Relaxed structures: AuBiH4

Hydrostatic pressure was applied to AuBiH4. The atoms and the lattice relaxed at each pressure.

AuBiH4 (Cmmm), unstable to distortion according to a learned potential, relaxed in rev-vdW-DF2 (VASP):
{"group": "Cmmm", "cell": {"a": 6.649, "b": 7.428, "c": 3.162}, "sites": [["Au", "2c", 0, 0.5, 0.5], ["Bi", "2a", 0, 0, 0], ["H", "4g", 0.1684, 0.5, 0], ["H", "4j", 0, 0.2683, 0.5]]}

AuBiH4 (Cmmm), unstable to distortion according to a learned potential, relaxed in optB88-vdW (SIESTA):
{"group": "Cmmm", "cell": {"a": 6.721, "b": 7.492, "c": 3.172}, "sites": [["Au", "2c", 0, 0.5, 0.5], ["Bi", "2a", 0, 0, 0], ["H", "4g", 0.1697, 0.5, 0], ["H", "4j", 0, 0.2714, 0.5]]}

AuBiH4 (Cmmm), at 1 GPa, relaxed in rev-vdW-DF2 (VASP):
{"group": "Cmmm", "cell": {"a": 6.607, "b": 7.348, "c": 3.155}, "sites": [["Au", "2c", 0, 0.5, 0.5], ["Bi", "2a", 0, 0, 0], ["H", "4g", 0.1688, 0.5, 0], ["H", "4j", 0, 0.2658, 0.5]]}

AuBiH4 (Cmmm), at 1 GPa, relaxed in optB88-vdW (SIESTA):
{"group": "Cmmm", "cell": {"a": 6.676, "b": 7.417, "c": 3.165}, "sites": [["Au", "2c", 0, 0.5, 0.5], ["Bi", "2a", 0, 0, 0], ["H", "4g", 0.17, 0.5, 0], ["H", "4j", 0, 0.2692, 0.5]]}

AuBiH4 (Cmmm), at 2 GPa, relaxed in rev-vdW-DF2 (VASP):
{"group": "Cmmm", "cell": {"a": 6.566, "b": 7.272, "c": 3.151}, "sites": [["Au", "2c", 0, 0.5, 0.5], ["Bi", "2a", 0, 0, 0], ["H", "4g", 0.169, 0.5, 0], ["H", "4j", 0, 0.2634, 0.5]]}

AuBiH4 (Cmmm), at 2 GPa, relaxed in optB88-vdW (SIESTA):
{"group": "Cmmm", "cell": {"a": 6.634, "b": 7.345, "c": 3.16}, "sites": [["Au", "2c", 0, 0.5, 0.5], ["Bi", "2a", 0, 0, 0], ["H", "4g", 0.1701, 0.5, 0], ["H", "4j", 0, 0.267, 0.5]]}

AuBiH4 (Cmmm), at 3 GPa, relaxed in rev-vdW-DF2 (VASP):
{"group": "Cmmm", "cell": {"a": 6.524, "b": 7.199, "c": 3.149}, "sites": [["Au", "2c", 0, 0.5, 0.5], ["Bi", "2a", 0, 0, 0], ["H", "4g", 0.169, 0.5, 0], ["H", "4j", 0, 0.2611, 0.5]]}

AuBiH4 (Cmmm), at 3 GPa, relaxed in optB88-vdW (SIESTA):
{"group": "Cmmm", "cell": {"a": 6.593, "b": 7.276, "c": 3.156}, "sites": [["Au", "2c", 0, 0.5, 0.5], ["Bi", "2a", 0, 0, 0], ["H", "4g", 0.1702, 0.5, 0], ["H", "4j", 0, 0.2649, 0.5]]}

AuBiH4 (Cmmm), at 4 GPa, relaxed in rev-vdW-DF2 (VASP):
{"group": "Cmmm", "cell": {"a": 6.342, "b": 6.809, "c": 3.288}, "sites": [["Au", "2c", 0, 0.5, 0.5], ["Bi", "2a", 0, 0, 0], ["H", "4g", 0.1617, 0.5, 0], ["H", "4j", 0, 0.2446, 0.5]]}

AuBiH4 (Cmmm), at 4 GPa, relaxed in optB88-vdW (SIESTA) (doubtful: it relaxed to a cell whose proportions differ from the given one's by over 8%):
{"group": "Cmmm", "cell": {"a": 6.554, "b": 7.208, "c": 3.154}, "sites": [["Au", "2c", 0, 0.5, 0.5], ["Bi", "2a", 0, 0, 0], ["H", "4g", 0.1702, 0.5, 0], ["H", "4j", 0, 0.2627, 0.5]]}
